Computed properties of K2AcBiS4 (P2/m)

This crystal was modelled from K2AcBiSe4 (P2/m) by replacing Se by S.

Method
The geometry is from HSE06 (VASP, 450 eV cutoff) under symmetry constraints. Values from r2SCAN (VASP) and the machine-learned potential PET-MAD-S 1.6 follow a separate relaxation.

Computing times, on virtual CPUs of a shared Intel Xeon server
Method | k-points | One run
HSE06 (VASP) | 2×4×2 | 5.5 min on 8 CPUs
r2SCAN (VASP) | 4×6×4 | 4.4 min on 2 CPUs
r2SCAN-L (VASP) | 4×6×4 | 6.2 min on 1 CPU
B3LYP (VASP) | 2×3×2 | 2 min on 6 CPUs
PET-MAD-S 1.6 | n/a | under 1 s on 1 CPU
One run is the wall time to compute the 8-atom cell from scratch, at fixed geometry with those k-points, plus any analysis of its bands, orbitals and charges, which differs between methods. Semilocal runs correct the energies, forces and stresses of HSE06 (VASP) for a coarse k-mesh, and a single run's time leaves them out.

Spin-orbit coupling is left out of the properties listed below, though the crystal holds Ac and Bi. The formation energy's elemental references include the S8 molecule. The HSE06 k-mesh is coarse, which can put its gap about 0.05 eV off.

Structure
data_K2AcBiS4
_symmetry_space_group_name_H-M 'P2/m'
_symmetry_Int_Tables_number 10
_cell_length_a 7.384
_cell_length_b 4.278
_cell_length_c 7.805
_cell_angle_alpha 90
_cell_angle_beta 108.42
_cell_angle_gamma 90
loop_
_atom_site_label
_atom_site_fract_x
_atom_site_fract_y
_atom_site_fract_z
K1 0 0 0
K2 0.5 0.5 0
S1 0.2264 0 0.7097
S2 0.2508 0.5 0.2862
Bi1 0 0.5 0.5
Ac1 0.5 0 0.5

K has 6 S at 3.21 to 3.31 Å; Ac has 6 S at 2.97 Å; Bi has 6 S at 2.86 to 2.88 Å.

Properties
Property | Method and value
Band gap (eV) | HSE06 gives 2.69, r2SCAN gives 2.33
Formation energy (eV/atom) | HSE06 gives −1.437, r2SCAN gives −1.557, PET-MAD-S 1.6 gives −1.539
Volume per atom (Å³) | HSE06 gives 29.23, r2SCAN gives 29.25, PET-MAD-S 1.6 gives 29.10
Bulk modulus (GPa) | PET-MAD-S 1.6 gives 37

In HSE06 the gap is indirect; the valence edge is mainly S p and Bi s; the conduction edge is mainly Bi p.

Stability
At 0 K, PET-MAD-S 1.6 finds it unstable, with imaginary vibration at the zone centre (down to 28i cm⁻¹).